Cubic SbBa3 from first principles

SbBa3 was built from CsK3 (Fm-3m) by replacing Cs by Sb, then replacing K by Rb, then replacing Rb by Ba.

Method
r2SCAN: meta-GGA DFT (VASP), gave the structure
PBE: plane-wave DFT (VASP), relaxed for itself
MACE-MPA-0: machine-learned potential, relaxed for itself
SCAN: meta-GGA DFT (GPAW), relaxed for itself

Computing times, on virtual CPUs of a shared server
Method | k-points | One run
r2SCAN (VASP) | 8×8×8 | not given
r2SCAN (GPAW) | 8×8×8 | 6.2 min on 4 CPUs
PBE (VASP) | 8×8×8 | not given
SCAN (GPAW) | 8×8×8 | 3.9 min on 6 CPUs
MACE-MPA-0 | n/a | under 1 s on 1 CPU
One run is the wall time to compute the 4-atom cell from scratch, at fixed geometry with those k-points, plus any analysis of its bands, orbitals and charges, which differs between methods.

A machine-learned potential finds that this structure, once disturbed, distorts and gains at least 271 meV per atom. The density of states is a broadened average over interpolated bands, and can be 20% or more from the value at the Fermi level itself. The Fermi velocity is from interpolated bands, which at times puts it 10 to 20% too low.

Properties
Property | r2SCAN | PBE | MACE-MPA-0 | SCAN
Formation energy (eV/atom) | −0.379 | −0.302 | −0.285 | −0.307
Volume per atom (Å³) | 40.96 | 42.30 | 42.90 | 41.61
Density of states at E_F (states/eV per atom) | 1.48 | 1.51 | n/a | 1.41
Highest phonon at Γ (cm⁻¹) | n/a | 78 | 45 | n/a
Mean Fermi velocity (10⁵ m/s) | 3.4 | 3.2 | n/a | 3.6

It has no band gap in r2SCAN, and the states at the Fermi level are mainly Ba d. Local-orbital BLYP in the program SIESTA disagrees on the volume per atom, giving 46.21 Å³.

Stability
At 0 K, PBE finds almost no stiffness against one strain.

Structure
The crystal is cubic (Fm-3m). Its primitive cell in POSCAR format:
SbBa3
1.0
0 4.343 4.343
4.343 0 4.343
4.343 4.343 0
Ba Sb
3 1
Direct
0.25 0.25 0.25
0.75 0.75 0.75
0.5 0.5 0.5
0 0 0